K2ZnVO4 (Cmc21)

The starting structure is that of Rb2LiVO4 (Cmc21), with Li replaced by Zn, and Rb replaced by K.

VASP relaxed the atoms and the lattice in PBE+U, with PBE PAW potentials (O, K_sv, V_pv, Zn), a 520 eV cutoff, Gaussian smearing of 0.05 eV, U = 3.25 eV on V d and 4×4×3 k-points along the computed cell's own vectors. r2SCAN was run once at that geometry, with no U, from the same starting spins. The spins are collinear and spin–orbit coupling is left out, so no moment has an orbital part. An atom's moment is the part within a sphere round it, so the atoms' moments needn't add up to the cell's. In a test, such moments on V to Ni lay typically 0.2 to 0.4 μB from measured ordered moments. In a test, a search of spin orders like the one below ended with antiparallel spins for three in four known antiferromagnets, and with parallel ones for seven in eight ferromagnets.

Computing times, on virtual CPUs of a shared Intel Xeon server
Method | k-points | Work | Runs | Total CPU time
PBE+U (VASP) | 4×4×3 | 1 cell of 16 atoms, relaxed | 5 | 53 min
r2SCAN (VASP) | 4×4×3 | 1 cell of 16 atoms, fixed geometry | 1 | 37 min
A total includes any relaxation, mostly from another method's geometry, and further runs for band edges, spin states, other properties or references, whose cells and meshes can differ.

A machine-learned potential finds that the relaxed structure, once disturbed, distorts and gains about 6 meV per atom or more. The PBE+U formation energy is against the pure elements, each relaxed by the same method but with no U on V. It includes the fitted corrections of Wang et al. (2021) that the Materials Project uses: −0.687 eV for each O and −1.700 eV for each V. In a test on known compounds, such values lay typically 0.05 eV per atom from measured enthalpies, and over 0.18 in one case of ten. It doesn't show whether the crystal is stable against other compounds.

The crystal is orthorhombic, Cmc21 (No. 36), with a = 6.018 Å, b = 12.263 Å, c = 7.679 Å. These and the sites are of the conventional cell, and the computed one has 16 atoms.

Element | Site | Position | Spin moment in PBE+U (μB) | Spin moment in r2SCAN (μB)
O | 8b | 0.2518, 0.1247, 0.2190 | −0.02 | −0.02
O | 4a | 0, 0.3562, 0.3865 | −0.01 | −0.01
O | 4a | 0, 0.1700, 0.5915 | 0.00 | 0.00
K | 4a | 0, 0.4143, 0.0538 | 0.00 | 0.00
K | 4a | 0, 0.0667, 0.8991 | 0.00 | 0.00
V | 4a | 0, 0.6796, 0.1215 | 0.98 | 0.94
Zn | 4a | 0, 0.1969, 0.3309 | 0.02 | 0.02

Net spin moment of the 16-atom cell: PBE+U gives 2.00 μB, r2SCAN gives 1.99 μB
Formation energy: PBE+U gives −2.083 eV/atom
Volume: PBE+U gives 17.71 Å³ per atom

In PBE+U the state given has parallel spins, and a gap at the computed k-points. Its spins started with sizes of 3 μB on V. The crystal was first relaxed from a start with parallel spins, and one other pattern of signs was then tried at that geometry. The first state is the one given. The other had antiparallel spins that cancel, and lay 4 meV per atom of V above it. So small a difference leaves the true order open. The relaxation kept the symmetry of the atoms and their starting spins. Any distortions of under 0.02 Å were then averaged out.